Crystal record: MgCoGa4 (I4/mcm)

The starting structure is that of MgRuSn4 (I4/mcm), with Ru replaced by Co, and Sn replaced by Ga.

VASP relaxed the atoms and the lattice in PBE, with PBE PAW potentials (Mg, Co, Ga_d), a 520 eV cutoff, Gaussian smearing of 0.1 eV and 6×6×6 k-points along the computed cell's own vectors. The spins are collinear and spin–orbit coupling is left out, so no moment has an orbital part. An atom's moment is the part within a sphere round it, so the atoms' moments needn't add up to the cell's.

Computing times, on virtual CPUs of a shared server
Method | k-points | Work | Runs | Total CPU time
PBE (VASP) | 6×6×6 | 1 cell of 12 atoms, relaxed | 6 | 2.6 h
A total includes any relaxation, mostly from another method's geometry, and further runs for band edges, spin states, other properties or references, whose cells and meshes can differ.

The PBE formation energy is against the pure elements, each relaxed by the same method, and has no fitted corrections. In a test on known compounds, such values lay typically 0.05 eV per atom from measured enthalpies, and over 0.18 in one case of ten. It doesn't show whether the crystal is stable against other compounds.

The crystal is tetragonal, I4/mcm (No. 140), with a = 6.249 Å, c = 10.344 Å. These and the sites are of the conventional cell, and the computed one has 12 atoms.

Element | Site | Position | Spin moment in PBE (μB)
Mg | 4c | 0, 0, 0 | 0.00
Co | 4a | 0, 0, 1/4 | 0.00
Ga | 16l | 0.3430, 0.1570, 0.1496 | 0.00

Net spin moment of the 12-atom cell: PBE gives 0.00 μB
Formation energy: PBE gives −0.135 eV/atom
Volume: PBE gives 16.83 Å³ per atom

In PBE the state given has no atom with a moment of 0.1 μB or more, and no gap or one of under 0.1 eV. Its spins started with sizes of 2.5 μB on Co. The crystal was first relaxed from a start with parallel spins, and two other patterns of signs were then tried at that geometry. Both ended with much the same moments as the first. An order that wasn't tried may lie lower. The relaxation kept the symmetry of the atoms and their starting spins. Any distortions of under 0.02 Å were then averaged out.